Monoclinic Co3Ni3Ge2Si4 from first principles

The starting structure is that of NiSi (Pmmn), with 1/3 of the Si replaced by Ge and 1/2 of the Ni replaced by Co in one ordered arrangement.

How was it computed?
r2SCAN: meta-GGA DFT (VASP), gave the structure
PBEsol: plane-wave DFT (VASP), relaxed for itself
MACE-MPA-0: machine-learned potential, relaxed for itself

Computing times, on virtual CPUs of a shared AMD EPYC server
Method | k-points | One run
r2SCAN (VASP) | 6×11×5 | not given
r2SCAN (GPAW) | 6×11×5 | 12 min on 8 CPUs
PBEsol (VASP) | 6×11×5 | not given
MACE-MPA-0 | n/a | under 1 s on 1 CPU
One run is the wall time to compute the 12-atom cell from scratch, at fixed geometry with those k-points, plus any analysis of its bands, orbitals and charges, which differs between methods.

The properties listed below are for a state with no moment on Co or Ni. The density of states is a broadened average over interpolated bands, and can be 20% or more from the value at the Fermi level itself. The k-mesh alone can make changes of about 3% in the density of states, so its trend here is hardly resolved.

What does the calculation predict?
Property | r2SCAN | PBEsol | MACE-MPA-0
Formation energy (eV/atom) | −0.254 | −0.442 | −0.340
Volume per atom (Å³) | 11.68 | 11.62 | 11.93
Bulk modulus (GPa) | n/a | n/a | 174
Density of states within 0.4 eV of E_F (states/eV per atom) | 0.50 | 0.54 | n/a

It has no band gap in r2SCAN, and the states at the Fermi level are mainly Co d.

What is known of its stability?
At 0 K, MACE-MPA-0 finds no imaginary vibration in a supercell of 24 atoms.

Where are the atoms?
The crystal is monoclinic (Pm). Its primitive cell in POSCAR format:
Co3Ni3Ge2Si4
1.0
5.6397 0 0.0238
0 3.2252 0
-0.679 0 7.7026
Si Co Ni Ge
4 3 3 2
Direct
0.8917 0 0.0513
0.2688 0.5 0.1147
0.5665 0 0.7224
0.6023 0.5 0.4448
0.6107 0.5 0.9452
0.2993 0.5 0.6322
0.9171 0.5 0.2596
0.5529 0 0.2191
0.2421 0 0.9005
0.8806 0 0.5418
0.9504 0.5 0.7785
0.2176 0 0.3898